Computed properties of NaCdPS4 (I-4)

The starting structure is a calculated one from the Alexandria database (agm002225219).

Method
Structure relaxed by PBEsol in the program VASP. Also run on that structure: the hybrid HSE06 (VASP) and r2SCAN (VASP). Relaxed separately: the machine-learned potential MACE-MPA-0.

Computing times, on virtual CPUs of a shared Intel Xeon server
Method | k-points | One run
PBEsol (VASP) | 6×6×6 | 1.8 min on 1 CPU
r2SCAN (VASP) | 6×6×6 | 3.9 min on 1 CPU
TASK (VASP) | 6×6×6 | 2.9 min on 1 CPU
HSEsol (VASP) | 3×3×3 | 74 s on 4 CPUs
HSE06 (VASP) | 3×3×3 | 70 s on 4 CPUs
MACE-MPA-0 | n/a | under 1 s on 1 CPU
One run is the wall time to compute the 7-atom cell from scratch, at fixed geometry with those k-points, plus any analysis of its bands, orbitals and charges, which differs between methods.

The formation energy's elemental references include orthorhombic P and the S8 molecule.

Structure
data_NaCdPS4
_symmetry_space_group_name_H-M 'I-4'
_symmetry_Int_Tables_number 82
_cell_length_a 6.372
_cell_length_b 6.372
_cell_length_c 9.008
_cell_angle_alpha 90
_cell_angle_beta 90
_cell_angle_gamma 90
loop_
_atom_site_label
_atom_site_fract_x
_atom_site_fract_y
_atom_site_fract_z
Na1 0 0 0
P1 0.5 0 0.25
S1 0.3135 0.2116 0.1401
Cd1 0 0 0.5

Na has 4 S at 2.72 Å; Cd has 4 S at 2.53 Å; P has 4 S at 2.05 Å.

Properties
Band gap (eV): PBEsol gives 2.79, HSE06 gives 4.05, r2SCAN gives 3.37
Formation energy (eV/atom): PBEsol gives −0.586, MACE-MPA-0 gives −0.589
Volume per atom (Å³): PBEsol gives 26.12, MACE-MPA-0 gives 26.94
Bulk modulus (GPa): MACE-MPA-0 gives 24
Harmonic-mean electron mass (m_e): PBEsol gives 0.411
Harmonic-mean hole mass (m_e): PBEsol gives 1.58, r2SCAN gives 1.63

In PBEsol the gap is indirect; the valence edge is mainly S p; the conduction edge is mainly S s, S p and Cd s. TASK in the program VASP disagrees on the harmonic-mean electron mass, giving 3.015 m_e.

Stability
At 0 K, PBEsol finds almost no stiffness against one strain.